Relaxed structures: Ge4SSe3

Biaxial strain was applied to Ge4SSe3 in the (001) plane. Positive strain is tensile. Indices refer to the conventional cell of the ordered crystal (Pm). The atoms and the rest of the lattice relaxed, so that the only stress is the imposed one.

Ge4SSe3 (Pm), -0.8% biaxial strain in the (001) plane, relaxed in rev-vdW-DF2 (VASP):
{"group": "Pm", "cell": {"a": 4.354, "b": 3.807, "c": 10.937, "beta": 90.31}, "sites": [["Ge", "1a", 0.613, 0, 0.3765], ["Ge", "1a", 0.8651, 0, 0.8797], ["Ge", "1b", 0.1066, 0.5, 0.1192], ["Ge", "1b", 0.4, 0.5, 0.6313], ["S", "1b", 0.5013, 0.5, 0.8507], ["Se", "1a", 0.5046, 0, 0.142], ["Se", "1a", 0.9993, 0, 0.6483], ["Se", "1b", 0.0102, 0.5, 0.3524]]}

Ge4SSe3 (Pm), -1.6% biaxial strain in the (001) plane, relaxed in rev-vdW-DF2 (VASP):
{"group": "Pm", "cell": {"a": 4.319, "b": 3.777, "c": 10.966, "beta": 90.31}, "sites": [["Ge", "1a", 0.6116, 0, 0.3766], ["Ge", "1a", 0.8664, 0, 0.8797], ["Ge", "1b", 0.1049, 0.5, 0.1194], ["Ge", "1b", 0.4015, 0.5, 0.631], ["S", "1b", 0.4985, 0.5, 0.8504], ["Se", "1a", 0.5074, 0, 0.142], ["Se", "1a", 0.9966, 0, 0.6483], ["Se", "1b", 0.0131, 0.5, 0.3526]]}

Ge4SSe3 (Pm), -2.4% biaxial strain in the (001) plane, relaxed in rev-vdW-DF2 (VASP):
{"group": "Pm", "cell": {"a": 4.284, "b": 3.746, "c": 10.993, "beta": 90.3}, "sites": [["Ge", "1a", 0.6095, 0, 0.3767], ["Ge", "1a", 0.8682, 0, 0.8798], ["Ge", "1b", 0.1031, 0.5, 0.1195], ["Ge", "1b", 0.403, 0.5, 0.6306], ["S", "1b", 0.4963, 0.5, 0.8501], ["Se", "1a", 0.5101, 0, 0.1419], ["Se", "1a", 0.9942, 0, 0.6484], ["Se", "1b", 0.0155, 0.5, 0.3528]]}

Ge4SSe3 (Pm), -2.4% biaxial strain in the (001) plane, other dimensions held, relaxed in rev-vdW-DF2 (VASP):
{"group": "Pm", "cell": {"a": 4.284, "b": 3.746, "c": 10.906, "beta": 90.31}, "sites": [["Ge", "1a", 0.6092, 0, 0.3782], ["Ge", "1a", 0.8686, 0, 0.8809], ["Ge", "1b", 0.1027, 0.5, 0.118], ["Ge", "1b", 0.4036, 0.5, 0.6296], ["S", "1b", 0.4972, 0.5, 0.8507], ["Se", "1a", 0.5089, 0, 0.1418], ["Se", "1a", 0.9953, 0, 0.6479], ["Se", "1b", 0.0145, 0.5, 0.3528]]}
